Relaxed structures: CdCl2

Biaxial strain was applied to a sheet of CdCl2 in its plane. Positive strain is tensile. Only the atoms relaxed in the strained cells.

A sheet of CdCl2, relaxed in PBEsol (VASP):
3
Lattice="3.8151 0 0 -1.9076 3.304 0 0 0 15.8807" pbc="T T F"
Cl 0 2.203 6.503
Cd 0 0 7.94
Cl 1.908 1.101 9.378

A sheet of CdCl2, -0.8% biaxial strain in its plane, relaxed in PBEsol (VASP):
3
Lattice="3.7846 0 0 -1.8923 3.2776 0 0 0 15.8807" pbc="T T F"
Cl 0 2.185 6.486
Cd 0 0 7.94
Cl 1.892 1.093 9.395

A sheet of CdCl2, +0.8% biaxial strain in its plane, relaxed in PBEsol (VASP):
3
Lattice="3.8457 0 0 -1.9228 3.3304 0 0 0 15.8807" pbc="T T F"
Cl 0 2.22 6.519
Cd 0 0 7.94
Cl 1.923 1.11 9.362

A sheet of CdCl2, +1.6% biaxial strain in its plane, relaxed in PBEsol (VASP):
3
Lattice="3.8762 0 0 -1.9381 3.3569 0 0 0 15.8807" pbc="T T F"
Cl 0 2.238 6.535
Cd 0 0 7.94
Cl 1.938 1.119 9.345
